Computed properties of BeAgVO4 (I-4)

The starting structure is a calculated one from the Alexandria database (agm005056140).

Structure relaxed by r2SCAN in our DFT code. Also run on that structure: the hybrid HSE06 (our DFT code) and the hybrid HISS+SOC (our DFT code). Relaxed separately: PBEsol (VASP).

Computing times, on virtual CPUs of a shared AMD EPYC server
Method | k-points | One run
r2SCAN (our DFT code) | 7×7×7 | 38 s on 1 CPU
PBEsol (VASP) | 7×7×7 | not given
r2SCAN+D3(BJ) (our DFT code) | 7×7×7 | 31 s on 1 CPU
r2SCAN-L (VASP) | 7×7×7 | not given
HSE06 (our DFT code) | 4×4×4 | 30 s on 1 CPU
HISS+SOC (our DFT code) | 4×4×4 | 2.4 min on 2 CPUs
RPA@r2SCAN (VASP) | n/a | not given
HSE06+BSE (VASP) | 8×8×8 | not given
PBEsol+DMFT (w2dynamics) | 10×10×10 | not given
One run is the wall time to compute the 7-atom cell from scratch, at fixed geometry with those k-points, plus any analysis of its bands, orbitals and charges, which differs between methods. The time of a method with +BSE in its name includes its semilocal bands and screening, but not the run whose gap it borrows. The RPA's time for a cell covers about twenty starts of its program, on the primitive cell and several k-meshes, which count as one run. DMFT's k-points and times are for primitive cells, which can have fewer atoms, and one run covers its bands and all the iterations of its loop.

HISS is a doubly range-separated hybrid on PBE, with exact exchange only at middle range.

The crystal is tetragonal (I-4). Its primitive cell in POSCAR format:
BeAgVO4
1.0
-2.4389 2.4389 3.7919
2.4389 -2.4389 3.7919
2.4389 2.4389 -3.7919
Be O V Ag
1 4 1 1
Direct
0.25 0.75 0.5
0.2424 0.6315 0.1295
0.3685 0.498 0.6109
0.502 0.1129 0.8705
0.8871 0.7576 0.3891
0.5 0.5 0
0 0 0

Be has 4 O at 1.62 Å; V has 4 O at 1.71 Å; Ag has 4 O at 2.36 Å.

Property | Method and value
Band gap (eV) | r2SCAN gives 2.40, HSE06 gives 3.64, PBEsol gives 1.92, HISS+SOC gives 4.22
Formation energy (eV/atom) | r2SCAN gives −2.168, PBEsol gives −2.024
Volume per atom (Å³) | r2SCAN gives 12.89, PBEsol gives 12.71
Mean static permittivity | r2SCAN gives 8.3, PBEsol gives 8.7
Bulk modulus (GPa) | PBEsol gives 79
Harmonic-mean electron mass (m_e) | r2SCAN gives 1.981, PBEsol gives 1.804
Long-wavelength refractive index | r2SCAN gives 2.02, PBEsol gives 2.15
Shear modulus (GPa) | PBEsol gives 29
Debye temperature from elasticity (K) | PBEsol gives 372

In r2SCAN the gap is nearly direct; the valence edge is mainly Ag d and O p; the conduction edge is mainly V d and Ag s. Dynamical mean-field theory (PBEsol+DMFT in w2dynamics; U = 5.8 eV and J = 0.64 eV on V d; a static U of 8 eV on O p) describes the paramagnet at 600 K. Such results depend on U and J, and a gap is typically 0.6 eV off. The paramagnet is an insulator, whose states are 5% V d just below the gap and 72% just above. It has a gap of about 1.6 eV and no large unscreened d moment. Excitons were added by the Bethe-Salpeter equation (HSE06+BSE, in VASP), on r2SCAN bands moved rigidly to the gap of HSE06. In tests, such excitons' binding energies lay 10 to 90% above those of published calculations. The ions are held still. In a polar crystal their screening weakens the real binding, at times severalfold if it is well under 1 eV. The equation's k-mesh and limited bands can put its refractive index 5% off, or 10% near the absorption edge. HSE06's gap is often 1 to 3 eV too narrow in a wide-gap crystal, and about 1 eV in a thin film, which puts the excitons too low by as much, and an index up to 15% too high. In HSE06+BSE, the lowest direct exciton's binding energy is 0.83 eV, the lowest bright exciton's energy is 2.93 eV and the mean refractive index at 589 nm is 2.20. The binding energy counts from the smallest direct gap, and that exciton is dark or weak.

At 0 K, r2SCAN finds no imaginary vibration at the zone centre. The RPA's numerical error is about 5 meV per atom in a crystal with a clear gap and 15 in one without, or at times three times that, so it doesn't resolve smaller differences. In RPA@r2SCAN (VASP), at the r2SCAN geometry, this crystal's formation energy from the elements is −2.056 eV/atom.